Relaxed structures: W2SO9

Hydrostatic pressure was applied to W2SO9. The atoms and the lattice relaxed at each pressure.

W2SO9 (Cmmm), unstable to distortion according to a learned potential, relaxed in BLYP (SIESTA):
{"group": "Cmmm", "cell": {"a": 7.375, "b": 11.979, "c": 3.82}, "sites": [["O", "2c", 0, 0.5, 0.5], ["O", "4f", 0.25, 0.25, 0.5], ["O", "4i", 0, 0.2017, 0], ["O", "8p", 0.166, 0.4033, 0], ["S", "2b", 0, 0.5, 0], ["W", "4e", 0.25, 0.25, 0]]}

W2SO9 (Cmmm), at 1.5 GPa, relaxed in PBE (VASP):
{"group": "Cmmm", "cell": {"a": 7.265, "b": 11.678, "c": 3.76}, "sites": [["O", "2c", 0, 0.5, 0.5], ["O", "4f", 0.25, 0.25, 0.5], ["O", "4i", 0, 0.1981, 0], ["O", "8p", 0.1603, 0.4044, 0], ["S", "2b", 0, 0.5, 0], ["W", "4e", 0.25, 0.25, 0]]}

W2SO9 (Cmmm), at 1.5 GPa, relaxed in BLYP (SIESTA):
{"group": "Cmmm", "cell": {"a": 7.346, "b": 11.92, "c": 3.807}, "sites": [["O", "2c", 0, 0.5, 0.5], ["O", "4f", 0.25, 0.25, 0.5], ["O", "4i", 0, 0.2005, 0], ["O", "8p", 0.1657, 0.4036, 0], ["S", "2b", 0, 0.5, 0], ["W", "4e", 0.25, 0.25, 0]]}

W2SO9 (Cmmm), at 3 GPa, relaxed in PBE (VASP):
{"group": "Cmmm", "cell": {"a": 7.243, "b": 11.647, "c": 3.751}, "sites": [["O", "2c", 0, 0.5, 0.5], ["O", "4f", 0.25, 0.25, 0.5], ["O", "4i", 0, 0.1973, 0], ["O", "8p", 0.1604, 0.4044, 0], ["S", "2b", 0, 0.5, 0], ["W", "4e", 0.25, 0.25, 0]]}

W2SO9 (Cmmm), at 3 GPa, relaxed in BLYP (SIESTA):
{"group": "Cmmm", "cell": {"a": 7.319, "b": 11.866, "c": 3.797}, "sites": [["O", "2c", 0, 0.5, 0.5], ["O", "4f", 0.25, 0.25, 0.5], ["O", "4i", 0, 0.1994, 0], ["O", "8p", 0.1653, 0.4039, 0], ["S", "2b", 0, 0.5, 0], ["W", "4e", 0.25, 0.25, 0]]}

W2SO9 (Cmmm), at 6 GPa, relaxed in PBE (VASP):
{"group": "Cmmm", "cell": {"a": 7.2, "b": 11.587, "c": 3.734}, "sites": [["O", "2c", 0, 0.5, 0.5], ["O", "4f", 0.25, 0.25, 0.5], ["O", "4i", 0, 0.1957, 0], ["O", "8p", 0.1607, 0.4045, 0], ["S", "2b", 0, 0.5, 0], ["W", "4e", 0.25, 0.25, 0]]}

W2SO9 (Cmmm), at 6 GPa, relaxed in BLYP (SIESTA):
{"group": "Cmmm", "cell": {"a": 7.269, "b": 11.787, "c": 3.777}, "sites": [["O", "2c", 0, 0.5, 0.5], ["O", "4f", 0.25, 0.25, 0.5], ["O", "4i", 0, 0.1976, 0], ["O", "8p", 0.1652, 0.4042, 0], ["S", "2b", 0, 0.5, 0], ["W", "4e", 0.25, 0.25, 0]]}
